Relaxed structures: YRh2Ga3

In YRh2Ga3, every Rh atom was replaced by Cu, Pt or Au. Each began in the structure of YRh2Ga3, and the atoms and the lattice relaxed within its symmetry.

YRh2Ga3 (P6/mmm), relaxed in PBEsol (our DFT code):
{"group": "P6/mmm", "cell": {"a": 5.312, "c": 4.083}, "sites": [["Ga", "3g", 0, 0.5, 0.5], ["Rh", "2c", "1/3", "2/3", 0], ["Y", "1a", 0, 0, 0]]}

YRh2Ga3 (P6/mmm), relaxed in AM05 (VASP):
{"group": "P6/mmm", "cell": {"a": 5.306, "c": 4.084}, "sites": [["Ga", "3g", 0, 0.5, 0.5], ["Rh", "2c", "1/3", "2/3", 0], ["Y", "1a", 0, 0, 0]]}

YCu2Ga3 (P6/mmm), relaxed in PBEsol (our DFT code):
{"group": "P6/mmm", "cell": {"a": 5.235, "c": 4.016}, "sites": [["Cu", "2c", "1/3", "2/3", 0], ["Ga", "3g", 0, 0.5, 0.5], ["Y", "1a", 0, 0, 0]]}

YCu2Ga3 (P6/mmm), relaxed in AM05 (VASP):
{"group": "P6/mmm", "cell": {"a": 5.233, "c": 4.023}, "sites": [["Cu", "2c", "1/3", "2/3", 0], ["Ga", "3g", 0, 0.5, 0.5], ["Y", "1a", 0, 0, 0]]}

YPt2Ga3 (P6/mmm), unstable to distortion according to a learned potential, relaxed in PBEsol (our DFT code):
{"group": "P6/mmm", "cell": {"a": 5.311, "c": 4.216}, "sites": [["Ga", "3g", 0, 0.5, 0.5], ["Pt", "2c", "1/3", "2/3", 0], ["Y", "1a", 0, 0, 0]]}

YPt2Ga3 (P6/mmm), unstable to distortion according to a learned potential, relaxed in AM05 (VASP):
{"group": "P6/mmm", "cell": {"a": 5.304, "c": 4.212}, "sites": [["Ga", "3g", 0, 0.5, 0.5], ["Pt", "2c", "1/3", "2/3", 0], ["Y", "1a", 0, 0, 0]]}

YAu2Ga3 (P6/mmm), unstable to distortion according to a learned potential, relaxed in PBEsol (our DFT code):
{"group": "P6/mmm", "cell": {"a": 5.408, "c": 4.367}, "sites": [["Au", "2c", "1/3", "2/3", 0], ["Ga", "3g", 0, 0.5, 0.5], ["Y", "1a", 0, 0, 0]]}

YAu2Ga3 (P6/mmm), unstable to distortion according to a learned potential, relaxed in AM05 (VASP):
{"group": "P6/mmm", "cell": {"a": 5.405, "c": 4.357}, "sites": [["Au", "2c", "1/3", "2/3", 0], ["Ga", "3g", 0, 0.5, 0.5], ["Y", "1a", 0, 0, 0]]}

YAu2Ga3 (P6/mmm), held on the lattice of YRh2Ga3, relaxed in r2SCAN (our DFT code):
{"group": "P6/mmm", "cell": {"a": 5.346, "c": 4.096}, "sites": [["Au", "2c", "1/3", "2/3", 0], ["Ga", "3g", 0, 0.5, 0.5], ["Y", "1a", 0, 0, 0]]}

YAu2Ga3 (P6/mmm), held on the lattice of YRh2Ga3, relaxed in PBEsol (our DFT code):
{"group": "P6/mmm", "cell": {"a": 5.312, "c": 4.083}, "sites": [["Au", "2c", "1/3", "2/3", 0], ["Ga", "3g", 0, 0.5, 0.5], ["Y", "1a", 0, 0, 0]]}

YAu2Ga3 (P6/mmm), held on the lattice of YRh2Ga3, relaxed in AM05 (VASP):
{"group": "P6/mmm", "cell": {"a": 5.306, "c": 4.084}, "sites": [["Au", "2c", "1/3", "2/3", 0], ["Ga", "3g", 0, 0.5, 0.5], ["Y", "1a", 0, 0, 0]]}
